Relaxed structures: InAl3

Films of InAl3 with (110) faces were cut to different thicknesses. Each has the bulk's composition, and bare surfaces. Indices refer to the conventional cell of the ordered crystal (Pmmm). On the tetragonal axes of the simpler crystal in which Al and In aren't told apart, (110) is of the type {101}. The in-plane lattice was held at the bulk's, and all atoms relaxed.

InAl3 (Pmmm), relaxed in PBE (VASP):
{"group": "Pmmm", "cell": {"a": 2.999, "b": 3.898, "c": 6.707}, "sites": [["Al", "1c", 0, 0, 0.5], ["Al", "2t", 0.5, 0.5, 0.2875], ["In", "1a", 0, 0, 0]]}

The (110) surface of InAl3 (Pmmm), 4.8 Å film, relaxed in PBE (VASP):
8
Lattice="6.707 0 0 0 4.9177 0 0 0 15.4082" pbc="T T F"
In 0 3.184 6.299
Al 1.913 0.713 6.541
Al 4.794 0.713 6.541
Al 3.354 3.178 6.487
Al 3.354 1.446 8.922
Al 1.913 3.911 8.867
Al 4.794 3.911 8.867
In 0 1.44 9.109

The (110) surface of InAl3 (Pmmm), 7.2 Å film, relaxed in PBE (VASP):
12
Lattice="6.707 0 0 0 4.9177 0 0 0 17.8163" pbc="T T F"
In 0 3.153 6.185
Al 1.898 0.653 6.593
Al 4.809 0.653 6.593
Al 3.354 3.108 6.647
In 0 1.443 8.908
Al 3.354 1.443 8.908
Al 1.765 3.902 8.908
Al 4.942 3.902 8.908
Al 1.898 2.233 11.224
Al 4.809 2.233 11.224
Al 3.354 4.697 11.169
In 0 4.652 11.631

The (110) surface of InAl3 (Pmmm), 9.6 Å film, relaxed in PBE (VASP):
16
Lattice="6.707 0 0 0 4.9177 0 0 0 20.2245" pbc="T T F"
In 0 3.147 6.192
Al 1.939 0.612 6.7
Al 4.768 0.612 6.7
Al 3.354 3.062 6.751
In 0 1.443 8.859
Al 3.354 1.407 9.027
Al 1.825 3.846 8.961
Al 4.882 3.846 8.961
Al 3.354 4.66 11.198
Al 1.825 2.222 11.264
Al 4.882 2.222 11.264
In 0 4.625 11.365
Al 1.939 0.537 13.524
Al 4.768 0.537 13.524
Al 3.354 3.005 13.473
In 0 2.92 14.033
